Relaxed structures: ScTiIr

In ScTiIr, every Ir atom was replaced by Ru or Rh. Each began in the structure of ScTiIr, and the atoms and the lattice relaxed within its symmetry.

ScTiIr (P-62m), relaxed in OFR2 (VASP):
{"group": "P-62m", "cell": {"a": 6.528, "c": 4.348}, "sites": [["Ir", "1a", 0, 0, 0], ["Ir", "2d", "1/3", "2/3", 0.5], ["Sc", "3f", 0, 0.5775, 0], ["Ti", "3g", 0, 0.2515, 0.5]]}

ScTiIr (P-62m), relaxed in HSE03 (our DFT code):
{"group": "P-62m", "cell": {"a": 6.532, "c": 4.401}, "sites": [["Ir", "1a", 0, 0, 0], ["Ir", "2d", "1/3", "2/3", 0.5], ["Sc", "3f", 0, 0.5774, 0], ["Ti", "3g", 0, 0.2525, 0.5]]}

ScTiIr (P-62m), relaxed in HSE06 (our DFT code):
{"group": "P-62m", "cell": {"a": 6.526, "c": 4.406}, "sites": [["Ir", "1a", 0, 0, 0], ["Ir", "2d", "1/3", "2/3", 0.5], ["Sc", "3f", 0, 0.5772, 0], ["Ti", "3g", 0, 0.2528, 0.5]]}

ScTiIr (P-62m), relaxed in LDA (SIESTA):
{"group": "P-62m", "cell": {"a": 6.429, "c": 4.301}, "sites": [["Ir", "1a", 0, 0, 0], ["Ir", "2d", "1/3", "2/3", 0.5], ["Sc", "3f", 0, 0.5748, 0], ["Ti", "3g", 0, 0.2498, 0.5]]}

ScTiRu (P-62m), relaxed in HSE03 (our DFT code):
{"group": "P-62m", "cell": {"a": 6.482, "c": 4.383}, "sites": [["Ru", "1a", 0, 0, 0], ["Ru", "2d", "1/3", "2/3", 0.5], ["Sc", "3f", 0, 0.5789, 0], ["Ti", "3g", 0, 0.2539, 0.5]]}

ScTiRu (P-62m), relaxed in HSE06 (our DFT code):
{"group": "P-62m", "cell": {"a": 6.468, "c": 4.399}, "sites": [["Ru", "1a", 0, 0, 0], ["Ru", "2d", "1/3", "2/3", 0.5], ["Sc", "3f", 0, 0.5794, 0], ["Ti", "3g", 0, 0.2546, 0.5]]}

ScTiRh (P-62m), relaxed in PBEsol (our DFT code):
{"group": "P-62m", "cell": {"a": 6.447, "c": 4.384}, "sites": [["Rh", "1a", 0, 0, 0], ["Rh", "2d", "1/3", "2/3", 0.5], ["Sc", "3f", 0, 0.5788, 0], ["Ti", "3g", 0, 0.252, 0.5]]}

ScTiRh (P-62m), relaxed in r2SCAN+SOC (our DFT code):
{"group": "P-62m", "cell": {"a": 6.494, "c": 4.441}, "sites": [["Rh", "1a", 0, 0, 0], ["Rh", "2d", "1/3", "2/3", 0.5], ["Sc", "3f", 0, 0.5796, 0], ["Ti", "3g", 0, 0.2539, 0.5]]}

ScTiRh (P-62m), relaxed in OFR2 (VASP):
{"group": "P-62m", "cell": {"a": 6.475, "c": 4.398}, "sites": [["Rh", "1a", 0, 0, 0], ["Rh", "2d", "1/3", "2/3", 0.5], ["Sc", "3f", 0, 0.5795, 0], ["Ti", "3g", 0, 0.2529, 0.5]]}

ScTiRh (P-62m), relaxed in HSE03 (our DFT code):
{"group": "P-62m", "cell": {"a": 6.486, "c": 4.444}, "sites": [["Rh", "1a", 0, 0, 0], ["Rh", "2d", "1/3", "2/3", 0.5], ["Sc", "3f", 0, 0.5808, 0], ["Ti", "3g", 0, 0.2549, 0.5]]}

ScTiRh (P-62m), relaxed in HSE06 (our DFT code):
{"group": "P-62m", "cell": {"a": 6.479, "c": 4.449}, "sites": [["Rh", "1a", 0, 0, 0], ["Rh", "2d", "1/3", "2/3", 0.5], ["Sc", "3f", 0, 0.5807, 0], ["Ti", "3g", 0, 0.2553, 0.5]]}

ScTiRh (P-62m), relaxed in LDA (SIESTA):
{"group": "P-62m", "cell": {"a": 6.384, "c": 4.346}, "sites": [["Rh", "1a", 0, 0, 0], ["Rh", "2d", "1/3", "2/3", 0.5], ["Sc", "3f", 0, 0.578, 0], ["Ti", "3g", 0, 0.2512, 0.5]]}
